Y3NiGa3Si2 (P-62m)

Y3NiGa3Si2 was modelled from Y3RhGa3Si2 (P-62m) by replacing Rh by Ni.

We optimised the atoms and lattice with plane-wave r2SCAN, keeping the symmetry. For comparison we relaxed it with the hybrid HSE06 and PBEsol.

Computing times, on virtual CPUs of a shared AMD EPYC server
Method | k-points | One run
r2SCAN | 6×6×8 | 72 s on 1 CPU
PBEsol | 6×6×8 | 31 s on 1 CPU
HSE06 | 6×6×8 | 50 s on 8 CPUs
PBEsol+DMFT (w2dynamics) | 10×6×6 | not given
One run is the wall time to compute the 9-atom cell from scratch, at fixed geometry with those k-points, plus any analysis of its bands, orbitals and charges, which differs between methods. DMFT's k-points and times are for primitive cells, which can have fewer atoms, and one run covers its bands and all the iterations of its loop.

The properties listed below are for a state with no moment on Ni. The resistivity is only the part that phonons cause in a perfect, ordered crystal, by the Boltzmann equation with harmonic phonons and no thermal expansion. In tests, half of 74 compounds measured 1.1 to 2 times r2SCAN's value, or 1.2 to 2.1 times PBEsol's, in part from their defects. A quarter measured more, carbides often several times as much, and a few about a third less than was computed. The mean over directions is the inverse of the mean conductivity, and is near a polycrystal's value. HSE06 tends to make a metal's bands too wide and its moments too large, so a GGA is often nearer to measurement.

Formation energy (eV/atom): r2SCAN gives −0.741, HSE06 gives −0.774, PBEsol gives −0.757
Volume per atom (Å³): r2SCAN gives 18.69, HSE06 gives 18.64, PBEsol gives 18.17
Resistivity from phonons at 300 K (mean over directions), in μΩ cm: r2SCAN gives 45.1, PBEsol gives 37.0
Bulk modulus (GPa): PBEsol gives 95

It has no band gap in r2SCAN. It has none in HSE06 either. Dynamical mean-field theory (PBEsol+DMFT in w2dynamics; U = 8.5 eV and J = 0.93 eV on Ni d) describes the paramagnet at 600 K. Such results depend on U and J. The paramagnet is a Fermi liquid. It has a mass enhancement of 1.1 and no large unscreened d moment.

At 0 K, r2SCAN finds no imaginary vibration in a supercell of 108 atoms.

The crystal is hexagonal (P-62m). Its primitive cell in POSCAR format:
Y3NiGa3Si2
1.0
6.851 0 0
-3.4255 5.9332 0
0 0 4.1372
Si Ga Y Ni
2 3 3 1
Direct
0.3333 0.6667 0.5
0.6667 0.3333 0.5
0.7666 0 0.5
0.2334 0.2334 0.5
0 0.7666 0.5
0.4032 0 0
0.5968 0.5968 0
0 0.4032 0
0 0 0